Relaxed structures from a DFT study of interstitial Ti in Te (P3121)

They can include metastable forms and reference structures, such as a clean host or a free molecule. Learned potentials proposed many of the starting structures, and made any amorphous part.

A periodic cell (Te54Ti, charge +2, net moment 2 μB), relaxed in DD-RSH-CAM:
55
Lattice="-13.4167 0 0 -6.7084 -11.6192 0 -6.7084 3.8731 11.8911" pbc="T T T"
Te -9.565 -8.783 0.02
Te -11.797 -4.955 0.027
Te -5.029 -1.054 0.006
Ti -16.415 -10.03 0.804
Te -7.843 -7.704 2.027
Te -16.823 -7.433 2.002
Te -10.007 -3.938 2.023
Te -5.509 -3.872 1.99
Te -14.457 -3.796 1.988
Te -7.662 -0.169 1.995
Te -12.231 -0.003 1.961
Te -3.276 0.025 1.99
Te -12.25 -7.695 2.054
Te -16.221 -2.782 3.937
Te -13.96 1.107 3.917
Te -9.585 -6.751 4.001
Te -14.048 -6.684 3.953
Te -11.741 -2.888 3.977
Te -7.261 -2.939 3.98
Te -9.402 0.881 3.963
Te -5.021 1.025 3.958
Te -18.593 -6.613 4.054
Te -14.058 -8.809 5.933
Te -13.997 -1.006 5.902
Te -22.896 -8.858 5.977
Te -18.506 -8.758 5.975
Te -20.711 -4.984 6.008
Te -11.824 -4.962 5.977
Te -16.266 -4.87 5.96
Te -9.543 -1.193 5.977
Te -18.472 -1.067 5.964
Te -21.074 -7.793 7.93
Te -12.3 -7.763 7.901
Te -16.695 -7.696 7.918
Te -10.025 -3.895 7.944
Te -14.499 -3.811 7.925
Te -16.69 -0.019 7.938
Te -12.197 0.02 7.881
Te -7.739 -0.028 7.924
Te -18.932 -3.848 7.971
Te -11.749 -2.659 9.792
Te -9.469 1.116 9.844
Te -23.018 -6.961 9.867
Te -18.431 -6.709 9.878
Te -13.986 -6.655 9.873
Te -20.722 -2.781 9.873
Te -16.243 -2.818 9.898
Te -18.459 0.989 9.89
Te -13.924 1.018 9.857
Te -7.303 2.868 11.844
Te -20.597 -4.904 11.875
Te -11.956 -4.617 11.876
Te -13.984 -1.049 11.879
Te -9.511 -0.916 11.863
Te -16.261 2.534 11.885

A periodic cell (Te54Ti, net moment 2 μB), relaxed in DD-RSH-CAM:
55
Lattice="-13.4167 0 0 -6.7084 -11.6192 0 -6.7084 3.8731 11.8911" pbc="T T T"
Te -14.06 -8.786 0.015
Te -9.524 -8.786 0.016
Te -7.208 -4.955 0.018
Te -9.406 -1.146 0.018
Te -5.083 -1 0.031
Te -18.419 -8.909 0.11
Te -16.196 -5.018 0.144
Te -13.925 -1.064 0.074
Te -12.307 -7.701 1.948
Te -16.627 -7.755 2.031
Te -7.719 -7.739 1.986
Te -10.027 -3.904 1.977
Te -5.408 -3.856 1.957
Te -12.16 0.018 2.015
Te -7.651 0.037 1.995
Te -3.292 0.058 1.998
Te -14.348 -3.853 2.085
Te -11.951 -2.963 3.834
Te -14.086 -6.768 3.925
Te -18.426 -6.663 3.929
Te -9.472 -6.731 3.936
Te -7.198 -2.808 3.868
Te -13.94 1.017 3.947
Te -16.183 -2.808 3.995
Te -9.448 0.98 3.969
Te -4.998 1.094 3.973
Te -9.605 -1.402 5.627
Te -12.075 -5.174 5.804
Te -18.436 -8.718 5.94
Te -7.298 -4.869 5.916
Te -14.021 -1.134 5.886
Te -14.1 -8.976 6.028
Te -22.887 -8.798 5.959
Te -16.282 -4.916 5.991
Te -18.464 -0.972 5.979
Te -10.159 -4.098 7.796
Te -12.241 0.094 7.807
Te -21.101 -7.715 7.925
Te -12.288 -7.722 7.906
Te -14.491 -3.87 7.943
Te -19.022 -3.773 7.902
Te -16.715 -7.69 7.976
Te -16.605 0.052 7.968
Te -7.545 0.257 8.1
Ti -9.783 -1.302 8.291
Te -11.752 -2.975 9.846
Te -20.771 -2.654 9.813
Te -22.829 -6.791 9.913
Te -13.968 -6.747 9.913
Te -18.479 -6.633 9.897
Te -16.198 -2.821 9.911
Te -13.898 0.999 9.915
Te -9.477 0.965 10.04
Te -18.182 1.174 9.961
Te -18.484 -1.021 11.883

A periodic cell (Te54Ti, charge -2), relaxed in DD-RSH-CAM:
55
Lattice="-13.4167 0 0 -6.7084 -11.6192 0 -6.7084 3.8731 11.8911" pbc="T T T"
Te -5.028 -8.646 0.017
Te -11.744 -4.878 0.026
Te -7.499 -5.198 0.089
Te -9.61 -1.084 0.06
Te -12.203 -7.618 1.869
Te -5.636 -3.802 1.907
Te -3.491 -0.233 1.85
Te -12.353 0.197 1.929
Te -16.574 -7.624 2.017
Te -14.404 -3.764 1.99
Te -10.014 -3.732 2.028
Te -7.768 0.032 1.971
Te -7.536 -7.392 2.141
Ti -9.755 -9.048 2.445
Te -20.824 -10.254 3.818
Te -5.031 0.925 3.878
Te -9.475 1.093 3.945
Te -13.863 -6.698 3.971
Te -18.144 -6.483 3.994
Te -7.261 -2.862 3.952
Te -16.113 -2.801 3.978
Te -11.793 -2.67 3.958
Te -9.492 -6.731 4.065
Te -18.601 -8.819 5.945
Te -13.878 -8.803 5.963
Te -16.163 -5.072 5.962
Te -20.659 -5.011 6.045
Te -11.782 -4.815 5.984
Te -14.141 -1.158 5.971
Te -9.507 -0.996 5.956
Te -22.961 -8.952 6.123
Te -18.475 -1.274 6.112
Te -12.386 0.097 7.83
Te -16.831 -7.769 7.882
Te -12.078 -7.702 7.913
Te -9.977 -3.757 7.942
Te -7.691 0.058 7.938
Te -21.073 -7.695 8.005
Te -18.87 -3.9 7.976
Te -14.415 -3.885 7.976
Te -16.661 -0.061 7.96
Te -18.751 -6.764 9.745
Te -13.928 -6.603 9.767
Te -14.142 1.025 9.827
Te -9.481 1.104 9.845
Te -22.903 -6.671 9.939
Te -20.633 -2.852 9.898
Te -11.686 -2.695 9.895
Te -18.427 1.069 9.885
Te -16.18 -2.981 9.973
Te -16.363 -5.431 11.689
Te -12.217 2.49 11.69
Te -20.762 -5.05 11.834
Te -7.306 2.931 11.848
Te -22.859 -0.982 11.888

A periodic cell (Te54Ti, charge -1, net moment 3 μB), relaxed in DD-RSH-CAM:
55
Lattice="-13.4167 0 0 -6.7084 -11.6192 0 -6.7084 3.8731 11.8911" pbc="T T T"
Te -9.484 -1.093 0.014
Te -14 -8.82 0.062
Te -16.294 -5.088 0.07
Te -11.744 -4.962 0.062
Ti -16.926 -10.025 0.961
Te -7.69 -7.734 1.921
Te -12.418 -0.082 1.927
Te -14.487 -3.856 2.008
Te -9.947 -3.882 2.04
Te -5.567 -3.848 1.981
Te -3.338 -0.005 1.976
Te -7.721 0.074 1.997
Te -12.038 -7.688 2.093
Te -16.463 -7.52 2.159
Te -18.527 -6.686 3.871
Te -16.273 -2.867 3.946
Te -14.104 1.09 3.882
Te -16.261 -10.293 3.998
Te -9.428 -6.696 3.969
Te -13.689 -6.588 4.049
Te -11.694 -2.882 4
Te -7.275 -2.845 3.968
Te -5.049 1.042 3.959
Te -18.453 -8.792 5.834
Te -16.283 -4.947 5.947
Te -14.046 -0.953 5.878
Te -9.53 -0.952 5.926
Te -22.863 -8.757 5.968
Te -13.85 -8.69 5.999
Te -20.725 -5.003 5.969
Te -11.718 -4.934 6.028
Te -18.486 -1.046 5.964
Te -20.866 -7.795 7.756
Te -12.179 0.059 7.846
Te -16.518 -7.788 7.924
Te -14.515 -3.861 7.923
Te -16.668 0.012 7.942
Te -7.771 -0.003 7.932
Te -12.113 -7.711 8.045
Te -18.943 -3.885 7.966
Te -9.933 -3.855 8.034
Te -14.256 -6.922 9.805
Te -18.429 -6.816 9.818
Te -13.928 1.106 9.783
Te -20.661 -2.875 9.944
Te -16.242 -2.848 9.889
Te -11.729 -2.731 9.891
Te -9.581 0.918 9.893
Te -18.414 0.984 9.922
Te -22.989 -6.692 10.004
Te -12.356 -4.867 11.618
Te -7.534 2.61 11.795
Te -16.336 -4.928 11.871
Te -14.038 -0.98 11.851
Te -11.783 2.764 11.857

A periodic cell (Te54Ti, charge +1, net moment 3 μB), relaxed in DD-RSH-CAM:
55
Lattice="-13.4167 0 0 -6.7084 -11.6192 0 -6.7084 3.8731 11.8911" pbc="T T T"
Te -14.026 -8.936 0.037
Te -11.815 -4.976 0.006
Ti -16.629 -10.235 1.214
Te -12.288 -7.762 2.015
Te -7.833 -7.712 1.982
Te -16.842 -7.467 1.984
Te -10.024 -3.912 1.976
Te -14.472 -3.82 1.98
Te -5.551 -3.847 1.99
Te -12.283 -0.105 2.02
Te -3.264 0.02 1.984
Te -7.601 -0.059 2.128
Te -9.587 -6.729 3.932
Te -16.222 -2.786 3.934
Te -13.99 1.093 3.945
Te -14.001 -6.704 3.96
Te -18.586 -6.599 4.013
Te -11.753 -2.89 3.95
Te -7.31 -2.867 3.96
Te -4.958 1.06 3.972
Te -9.328 1.066 4.086
Te -22.917 -8.865 5.894
Te -18.46 -8.769 5.925
Te -16.269 -4.875 5.947
Te -14.021 -1.026 5.916
Te -13.93 -8.757 5.996
Te -20.75 -4.974 5.973
Te -11.777 -4.935 5.96
Te -18.473 -1.063 5.956
Te -9.545 -1.118 5.991
Te -21.062 -7.82 7.835
Te -16.67 -7.698 7.907
Te -14.49 -3.82 7.909
Te -9.983 -3.827 7.905
Te -16.719 -0.015 7.935
Te -12.2 0.02 7.883
Te -12.165 -7.711 7.961
Te -18.998 -3.89 7.96
Te -7.726 -0.023 7.956
Te -22.872 -6.861 9.814
Te -11.736 -2.656 9.763
Te -13.933 1.058 9.844
Te -18.43 -6.74 9.861
Te -13.951 -6.664 9.876
Te -20.763 -2.915 9.914
Te -16.241 -2.825 9.877
Te -18.521 0.963 9.858
Te -9.482 1.123 9.857
Te -16.214 2.702 11.787
Te -7.322 2.839 11.833
Te -16.266 -4.925 11.88
Te -11.91 -4.701 11.863
Te -14.005 -1.014 11.868
Te -9.535 -0.926 11.86
Te -11.739 2.808 11.884

A periodic cell (Te54), relaxed in HSE06:
54
Lattice="-13.4167 0 0 -6.7084 -11.6192 0 -6.7084 3.8731 11.8911" pbc="T T T"
Te -18.496 -8.83 0.008
Te -13.999 -8.804 0.001
Te -9.519 -8.779 0.012
Te -16.256 -4.955 0.004
Te -11.762 -4.931 0.004
Te -7.284 -4.908 0.008
Te -14.004 -1.074 0.006
Te -9.533 -1.061 0
Te -5.048 -1.031 0.01
Te -16.751 -7.794 1.985
Te -12.277 -7.768 1.986
Te -7.78 -7.749 1.992
Te -14.518 -3.917 1.981
Te -10.039 -3.892 1.987
Te -5.547 -3.87 1.983
Te -12.276 -0.041 1.995
Te -7.803 -0.016 1.98
Te -3.303 -0.008 1.985
Te -18.453 -6.764 3.943
Te -13.989 -6.781 3.941
Te -9.496 -6.737 3.944
Te -16.217 -2.898 3.942
Te -11.754 -2.908 3.947
Te -7.264 -2.863 3.94
Te -13.985 0.98 3.947
Te -9.514 0.972 3.945
Te -5.022 1 3.94
Te -9.552 -1.07 5.945
Te -22.922 -8.774 5.954
Te -18.483 -8.805 5.955
Te -14.024 -8.82 5.952
Te -20.689 -4.902 5.95
Te -16.247 -4.933 5.954
Te -11.78 -4.949 5.952
Te -14.013 -1.062 5.953
Te -18.463 -1.037 5.951
Te -16.741 -7.768 7.928
Te -12.276 -7.776 7.922
Te -21.196 -7.745 7.932
Te -18.959 -3.874 7.93
Te -14.505 -3.894 7.929
Te -10.06 -3.906 7.925
Te -16.727 -0.008 7.928
Te -12.274 -0.024 7.927
Te -7.822 -0.04 7.92
Te -22.927 -6.753 9.887
Te -13.987 -6.783 9.884
Te -18.447 -6.743 9.889
Te -20.688 -2.885 9.885
Te -16.209 -2.869 9.891
Te -11.77 -2.905 9.89
Te -18.456 0.984 9.879
Te -13.981 0.999 9.885
Te -9.523 0.961 9.888

A periodic cell (Te54), relaxed in DD-RSH-CAM:
54
Lattice="-13.4167 0 0 -6.7084 -11.6192 0 -6.7084 3.8731 11.8911" pbc="T T T"
Te -18.51 -8.851 0.015
Te -14.016 -8.832 0.009
Te -9.536 -8.804 0.021
Te -16.274 -4.979 0.012
Te -11.781 -4.959 0.009
Te -7.302 -4.927 0.017
Te -14.021 -1.101 0.02
Te -9.554 -1.079 0.01
Te -5.063 -1.054 0.019
Te -16.738 -7.794 1.989
Te -12.256 -7.773 1.995
Te -7.766 -7.751 1.999
Te -14.507 -3.918 1.987
Te -10.024 -3.899 1.992
Te -5.53 -3.875 1.991
Te -12.27 -0.042 1.998
Te -7.786 -0.027 1.99
Te -3.288 -0.013 1.996
Te -18.467 -6.751 3.95
Te -14.008 -6.764 3.946
Te -16.236 -2.885 3.946
Te -11.775 -2.898 3.946
Te -7.272 -2.853 3.949
Te -9.535 0.988 3.946
Te -5.038 1.015 3.947
Te -9.51 -6.726 3.953
Te -14 0.993 3.953
Te -22.942 -8.797 5.965
Te -18.499 -8.828 5.966
Te -14.041 -8.843 5.959
Te -16.267 -4.959 5.961
Te -11.808 -4.983 5.959
Te -20.701 -4.928 5.957
Te -18.476 -1.064 5.957
Te -14.033 -1.086 5.963
Te -9.569 -1.1 5.955
Te -16.726 -7.77 7.938
Te -12.268 -7.787 7.936
Te -21.185 -7.747 7.937
Te -18.943 -3.882 7.937
Te -14.492 -3.902 7.941
Te -10.052 -3.918 7.933
Te -7.808 -0.051 7.935
Te -16.713 -0.016 7.936
Te -12.26 -0.03 7.939
Te -14.005 -6.774 9.897
Te -22.945 -6.743 9.893
Te -18.463 -6.727 9.896
Te -20.701 -2.874 9.891
Te -16.229 -2.856 9.898
Te -11.785 -2.898 9.894
Te -18.47 0.995 9.887
Te -14.001 1.016 9.893
Te -9.538 0.977 9.899

A periodic cell (Te54Ti, charge -2), relaxed in HSE06:
55
Lattice="-13.4167 0 0 -6.7084 -11.6192 0 -6.7084 3.8731 11.8911" pbc="T T T"
Te -13.988 -8.928 0.007
Te -5.023 -8.61 0.017
Te -16.135 -4.817 0.005
Te -11.718 -4.793 0.037
Te -7.488 -5.056 0.102
Te -9.563 -1.058 0.097
Te -12.158 -7.553 1.824
Te -3.478 -0.225 1.842
Te -5.681 -3.792 1.946
Te -12.394 0.236 1.918
Te -16.613 -7.647 1.997
Te -14.449 -3.732 2.005
Te -10.024 -3.654 2.046
Te -7.711 0.018 2.002
Te -7.649 -7.279 2.121
Ti -9.783 -9.053 2.37
Te -20.877 -10.258 3.77
Te -4.951 1.01 3.833
Te -13.821 -6.716 3.922
Te -9.556 -6.685 3.983
Te -18.147 -6.569 3.999
Te -16.181 -2.852 4.006
Te -7.245 -2.875 4
Te -11.782 -2.625 3.97
Te -9.412 1.049 3.954
Te -18.556 -8.769 5.863
Te -13.806 -8.753 5.917
Te -16.086 -4.994 5.982
Te -11.751 -4.715 5.978
Te -14.11 -1.072 6.004
Te -9.443 -0.959 5.982
Te -23.011 -9.039 6.111
Te -20.77 -5.116 6.071
Te -18.507 -1.381 6.209
Te -16.86 -7.814 7.88
Te -12.081 -7.688 7.894
Te -12.404 0.105 7.866
Te -21.256 -7.825 7.95
Te -18.987 -4.125 7.984
Te -14.422 -3.863 7.983
Te -10 -3.758 7.967
Te -16.735 -0.13 7.951
Te -7.647 0.015 7.952
Te -18.745 -6.856 9.73
Te -13.904 -6.639 9.758
Te -22.898 -6.732 9.944
Te -20.613 -2.972 9.924
Te -11.686 -2.688 9.912
Te -14.138 1.031 9.851
Te -18.412 1.061 9.882
Te -9.445 1.07 9.851
Te -16.185 -3.014 9.965
Te -16.304 -5.398 11.654
Te -12.115 2.588 11.698
Te -7.275 2.951 11.833

A periodic cell (Te54Ti, charge +1, net moment 1 μB), relaxed in HSE06:
55
Lattice="-13.4167 0 0 -6.7084 -11.6192 0 -6.7084 3.8731 11.8911" pbc="T T T"
Te -11.767 -4.97 0.032
Te -5.035 -1.003 0.048
Ti -16.272 -10.186 0.281
Te -9.457 -1.233 0.256
Te -16.747 -7.648 1.946
Te -12.28 -7.764 2.019
Te -7.853 -7.761 1.999
Te -5.527 -3.881 1.984
Te -14.452 -3.825 1.989
Te -12.162 0.037 1.984
Te -3.248 0.027 2.001
Te -10.046 -4.147 2.072
Te -7.826 0.066 2.149
Te -11.707 -2.895 3.925
Te -16.172 -2.818 3.939
Te -13.94 1.111 3.924
Te -9.575 -6.806 3.97
Te -18.496 -6.738 3.992
Te -13.997 -6.748 3.951
Te -7.226 -2.975 3.968
Te -4.937 1.023 3.979
Te -9.604 1.081 4.058
Te -14.041 -8.826 5.934
Te -16.219 -4.88 5.948
Te -11.785 -4.862 5.949
Te -13.949 -0.954 5.915
Te -22.913 -8.873 6.003
Te -18.496 -8.784 5.986
Te -20.671 -5.004 5.967
Te -18.421 -1.031 5.982
Te -9.584 -1.026 6.006
Te -10.039 -3.595 7.809
Te -12.284 -7.776 7.875
Te -16.679 -7.734 7.915
Te -18.946 -3.853 7.919
Te -14.514 -3.822 7.921
Te -12.265 0.144 7.922
Te -21.206 -7.756 7.963
Te -16.699 -0.017 7.974
Te -7.778 0.037 7.954
Te -23.154 -6.499 9.538
Te -11.727 -2.567 9.723
Te -20.705 -2.751 9.784
Te -18.381 -6.761 9.882
Te -13.928 -6.712 9.857
Te -16.215 -2.85 9.889
Te -18.386 1.005 9.931
Te -13.989 1.089 9.915
Te -9.469 1.112 9.903
Te -20.585 -4.879 11.757
Te -11.807 -4.674 11.791
Te -16.234 -4.932 11.88
Te -13.964 -1.021 11.889
Te -22.891 -0.942 11.876
Te -20.626 2.896 11.875

A periodic cell (Te54Ti, net moment 2 μB), relaxed in DD-RSH-CAM:
55
Lattice="-13.4167 0 0 -6.7084 -11.6192 0 -6.7084 3.8731 11.8911" pbc="T T T"
Te -9.492 -8.778 0.026
Te -7.192 -4.925 0
Te -9.396 -1.087 0.033
Te -5.073 -0.962 0.027
Te -16.253 -5.078 0.128
Te -13.951 -1.128 0.084
Te -18.46 -8.996 0.175
Te -16.699 -7.777 2.004
Te -7.679 -7.758 1.995
Te -12.279 -7.703 1.96
Te -10.002 -3.907 2
Te -5.395 -3.848 1.955
Te -12.199 -0.111 2.039
Te -3.27 0.043 2.004
Te -7.653 0.053 2.008
Te -14.435 -3.924 2.051
Te -11.977 -2.992 3.836
Te -14.072 -6.79 3.934
Te -18.441 -6.652 3.931
Te -9.467 -6.731 3.93
Te -7.178 -2.814 3.872
Te -16.209 -2.857 4.002
Te -13.953 0.952 3.958
Te -9.453 1.004 3.962
Te -4.984 1.088 3.971
Te -9.603 -1.367 5.597
Te -12.035 -5.133 5.798
Te -18.45 -8.705 5.943
Te -7.278 -4.872 5.918
Te -14.058 -1.181 5.899
Te -14.049 -8.914 6.02
Te -22.892 -8.795 5.955
Te -16.282 -4.943 6.014
Te -18.455 -0.985 5.98
Te -10.134 -4.054 7.788
Te -12.278 0.171 7.753
Te -21.136 -7.69 7.933
Te -12.249 -7.723 7.943
Te -18.984 -3.77 7.907
Te -16.703 -7.687 7.973
Te -14.452 -3.876 7.955
Te -16.597 0.048 7.96
Te -7.593 0.227 8.116
Ti -9.89 -1.251 8.237
Te -11.729 -2.879 9.786
Te -20.731 -2.668 9.844
Te -22.864 -6.757 9.933
Te -13.946 -6.755 9.941
Te -18.448 -6.629 9.897
Te -16.169 -2.83 9.914
Te -13.912 1.022 9.91
Te -9.504 0.971 10.023
Te -18.183 1.155 9.956
Te -20.737 -4.835 11.87
Te -18.426 -0.988 11.878

A periodic cell (Te54Ti, charge -2), relaxed in DD-RSH-CAM:
55
Lattice="-13.4167 0 0 -6.7084 -11.6192 0 -6.7084 3.8731 11.8911" pbc="T T T"
Te -5.038 -8.658 0.017
Te -16.132 -4.841 0.004
Te -11.731 -4.798 0.031
Te -7.461 -5.065 0.086
Te -9.574 -1.056 0.08
Te -12.197 -7.527 1.846
Te -3.444 -0.213 1.833
Te -12.35 0.211 1.922
Te -16.591 -7.649 2.007
Te -5.637 -3.787 1.955
Te -14.405 -3.744 2.004
Te -9.993 -3.633 2.04
Te -7.673 0.051 1.988
Te -7.607 -7.312 2.144
Ti -9.8 -8.998 2.393
Te -20.853 -10.3 3.81
Te -4.987 0.994 3.843
Te -9.411 1.081 3.944
Te -13.869 -6.681 3.952
Te -18.16 -6.57 4.011
Te -9.545 -6.625 3.994
Te -16.153 -2.876 4.01
Te -7.249 -2.862 3.997
Te -11.79 -2.588 3.954
Te -18.577 -8.833 5.895
Te -13.84 -8.795 5.924
Te -16.129 -5.081 5.99
Te -11.774 -4.748 5.978
Te -14.117 -1.138 6.007
Te -9.463 -0.973 5.971
Te -23.01 -9.047 6.091
Te -20.772 -5.132 6.076
Te -18.538 -1.403 6.194
Te -16.835 -7.82 7.891
Te -12.06 -7.7 7.878
Te -7.632 0.034 7.944
Te -12.384 0.077 7.873
Te -21.203 -7.815 7.954
Te -18.969 -4.078 7.986
Te -14.394 -3.896 7.977
Te -9.995 -3.745 7.956
Te -16.738 -0.129 7.951
Te -18.755 -6.804 9.731
Te -13.905 -6.622 9.735
Te -14.16 1.038 9.848
Te -9.454 1.105 9.846
Te -22.922 -6.698 9.926
Te -20.644 -2.898 9.916
Te -11.701 -2.684 9.91
Te -18.442 1.1 9.87
Te -16.195 -3 9.966
Te -16.295 -5.393 11.641
Te -12.108 2.579 11.726
Te -7.286 2.916 11.834
Te -20.738 -5.043 11.866
